Relaxed structures: Cd3MgSn2O8

Biaxial strain was applied to Cd3MgSn2O8 in the (100) plane. Positive strain is tensile. Indices refer to the conventional cell of the ordered crystal (Pm). The atoms and the rest of the lattice relaxed, so that the only stress is the imposed one.

Cd3MgSn2O8 (Pm), -2% biaxial strain in the (100) plane, relaxed in PBEsol (VASP):
{"group": "Pm", "cell": {"a": 5.585, "b": 3.108, "c": 9.66, "beta": 90.25}, "sites": [["Cd", "1b", 0.0699, 0.5, 0.6846], ["Cd", "1b", 0.4392, 0.5, 0.1713], ["Cd", "1b", 0.9391, 0.5, 0.3268], ["Mg", "1b", 0.5661, 0.5, 0.8212], ["O", "1a", 0.1308, 0, 0.1908], ["O", "1a", 0.3877, 0, 0.7096], ["O", "1a", 0.6311, 0, 0.3069], ["O", "1a", 0.84, 0, 0.802], ["O", "1b", 0.2394, 0.5, 0.947], ["O", "1b", 0.2618, 0.5, 0.4685], ["O", "1b", 0.7429, 0.5, 0.544], ["O", "1b", 0.7512, 0.5, 0.027], ["Sn", "1a", 0.504, 0, 0.5071], ["Sn", "1a", 0.9969, 0, 0.9932]]}

Cd3MgSn2O8 (Pm), -1% biaxial strain in the (100) plane, relaxed in PBEsol (VASP):
{"group": "Pm", "cell": {"a": 5.536, "b": 3.14, "c": 9.759, "beta": 90.08}, "sites": [["Cd", "1b", 0.067, 0.5, 0.6849], ["Cd", "1b", 0.4419, 0.5, 0.1723], ["Cd", "1b", 0.9413, 0.5, 0.3261], ["Mg", "1b", 0.5633, 0.5, 0.8216], ["O", "1a", 0.1333, 0, 0.1888], ["O", "1a", 0.3841, 0, 0.7078], ["O", "1a", 0.6331, 0, 0.3084], ["O", "1a", 0.8371, 0, 0.8039], ["O", "1b", 0.2405, 0.5, 0.9461], ["O", "1b", 0.2615, 0.5, 0.4683], ["O", "1b", 0.7423, 0.5, 0.544], ["O", "1b", 0.7529, 0.5, 0.0276], ["Sn", "1a", 0.5036, 0, 0.5072], ["Sn", "1a", 0.9981, 0, 0.9928]]}

Cd3MgSn2O8 (Pm), +1% biaxial strain in the (100) plane, relaxed in PBEsol (VASP):
{"group": "Pm", "cell": {"a": 5.446, "b": 3.203, "c": 9.956, "beta": 90.21}, "sites": [["Cd", "1b", 0.062, 0.5, 0.3145], ["Cd", "1b", 0.4469, 0.5, 0.8255], ["Cd", "1b", 0.9456, 0.5, 0.6751], ["Mg", "1b", 0.5593, 0.5, 0.1781], ["O", "1a", 0.1396, 0, 0.8152], ["O", "1a", 0.3761, 0, 0.2961], ["O", "1a", 0.6384, 0, 0.6881], ["O", "1a", 0.8297, 0, 0.1919], ["O", "1b", 0.2407, 0.5, 0.0568], ["O", "1b", 0.2618, 0.5, 0.5329], ["O", "1b", 0.7408, 0.5, 0.4549], ["O", "1b", 0.7564, 0.5, 0.9702], ["Sn", "1a", 0.5029, 0, 0.4927], ["Sn", "1a", 0.9999, 0, 0.0079]]}

Cd3MgSn2O8 (Pm), +2% biaxial strain in the (100) plane, relaxed in PBEsol (VASP):
{"group": "Pm", "cell": {"a": 5.403, "b": 3.235, "c": 10.055, "beta": 90.32}, "sites": [["Cd", "1b", 0.06, 0.5, 0.3141], ["Cd", "1b", 0.4492, 0.5, 0.8244], ["Cd", "1b", 0.9477, 0.5, 0.6755], ["Mg", "1b", 0.558, 0.5, 0.1781], ["O", "1a", 0.1434, 0, 0.8174], ["O", "1a", 0.3715, 0, 0.2984], ["O", "1a", 0.6419, 0, 0.6863], ["O", "1a", 0.8251, 0, 0.1896], ["O", "1b", 0.2396, 0.5, 0.0589], ["O", "1b", 0.2626, 0.5, 0.5341], ["O", "1b", 0.7398, 0.5, 0.4538], ["O", "1b", 0.7581, 0.5, 0.9687], ["Sn", "1a", 0.0004, 0, 0.0082], ["Sn", "1a", 0.5028, 0, 0.4927]]}

Cd3MgSn2O8 (Pm), +2% biaxial strain in the (100) plane, other dimensions held, relaxed in PBEsol (VASP):
{"group": "Pm", "cell": {"a": 5.49, "b": 3.235, "c": 10.055, "beta": 90.08}, "sites": [["Cd", "1b", 0.0607, 0.5, 0.3144], ["Cd", "1b", 0.4485, 0.5, 0.825], ["Cd", "1b", 0.947, 0.5, 0.6752], ["Mg", "1b", 0.5578, 0.5, 0.1784], ["O", "1a", 0.143, 0, 0.8167], ["O", "1a", 0.3733, 0, 0.2982], ["O", "1a", 0.6415, 0, 0.6866], ["O", "1a", 0.827, 0, 0.1902], ["O", "1b", 0.2374, 0.5, 0.0583], ["O", "1b", 0.2637, 0.5, 0.5339], ["O", "1b", 0.7388, 0.5, 0.454], ["O", "1b", 0.7586, 0.5, 0.9685], ["Sn", "1a", 0.5031, 0, 0.4928], ["Sn", "1a", 0.9995, 0, 0.0078]]}
